NbMoSe2Te2 (Cm)

The starting structure is that of MoSe2 (R3m), with half of the Mo replaced by Nb and half of the Se replaced by Te in one ordered arrangement.

VASP relaxed the cell in r2SCAN+D3(BJ), with PBE PAW potentials (Se, Nb_sv, Mo_sv, Te), a 450 eV cutoff, Gaussian smearing of 0.1 eV. That geometry also served for the hybrid HSE06+D3(BJ) (VASP) and LDA+SOC (GPAW). A copy was also relaxed with rev-vdW-DF2 (Quantum ESPRESSO).

Computing times, on virtual CPUs of a shared Intel Xeon server
Method | k-points | One run
r2SCAN+D3(BJ) (VASP) | 11×6×11 | not given
r2SCAN+D3(BJ) (GPAW) | 11×6×11 | 7.2 min on 8 CPUs
rev-vdW-DF2 (Quantum ESPRESSO) | 11×6×11 | not given
LDA+SOC (GPAW) | 11×6×11 | 4.1 min on 8 CPUs
OFR2 (VASP) | 11×6×11 | not given
r2SCAN+rVV10 (VASP) | 11×6×11 | not given
HSE06+D3(BJ) (VASP) | 10×6×10 | not given
One run is the wall time to compute the 6-atom cell from scratch, at fixed geometry with those k-points, plus any analysis of its bands, orbitals and charges, which differs between methods. HSE06+D3(BJ) (VASP) takes its exact exchange from every second k-point along each axis.

HSE06+D3(BJ) tends to make a metal's bands too wide and its moments too large, so a GGA is often nearer to measurement. The density of states is a broadened average over interpolated bands, and can be 20% or more from the value at the Fermi level itself. The k-mesh alone can make changes of about 3% in the density of states, so its trend here is hardly resolved.

Property | Method and value
Formation energy (eV/atom) | r2SCAN+D3(BJ) gives −0.623, rev-vdW-DF2 gives −0.531
Volume per atom (Å³) | r2SCAN+D3(BJ) gives 23.33, rev-vdW-DF2 gives 23.39
Density of states at E_F (states/eV per atom) | r2SCAN+D3(BJ) gives 0.62, HSE06+D3(BJ) gives 0.37, rev-vdW-DF2 gives 0.74, LDA+SOC gives 0.69

It has no band gap in r2SCAN+D3(BJ), and the states at the Fermi level are mainly Mo d and Nb d. It has none in HSE06+D3(BJ) either.

The crystal is monoclinic (Cm). Its primitive cell in fractional coordinates:
a, b, c = 3.511, 6.081, 6.861 Å; α, β, γ = 98.44°, 104.83°, 90°
Se 0.6249 0.2119 0.2498
Se 0.1294 0.7062 0.2589
Nb 0.5088 0.8295 0.0175
Mo 0.0071 0.3416 0.0143
Te 0.3678 0.1264 0.7356
Te 0.863 0.618 0.726